Relaxed structures: Cr3Si

In Cr3Si, one Si atom in 8 was replaced by Al or Ga. All runs used one cell of 32 atoms, in which the atoms and the lattice relaxed.

Al substituting for Si in Cr3Si (Pm-3n), 1 in 8, relaxed in PBE (VASP):
{"group": "Im-3", "cell": {"a": 9.041}, "sites": [["Al", "2a", 0, 0, 0], ["Cr", "24g", 0, 0.2498, 0.3747], ["Cr", "24g", 0, 0.2527, 0.1259], ["Si", "6b", 0, 0, 0.5], ["Si", "8c", 0.25, 0.25, 0.25]]}

Ga substituting for Si in Cr3Si (Pm-3n), 1 in 8, relaxed in PBE (VASP):
{"group": "Im-3", "cell": {"a": 9.041}, "sites": [["Cr", "24g", 0, 0.2502, 0.3746], ["Cr", "24g", 0, 0.2528, 0.1263], ["Ga", "2a", 0, 0, 0], ["Si", "6b", 0, 0, 0.5], ["Si", "8c", 0.25, 0.25, 0.25]]}
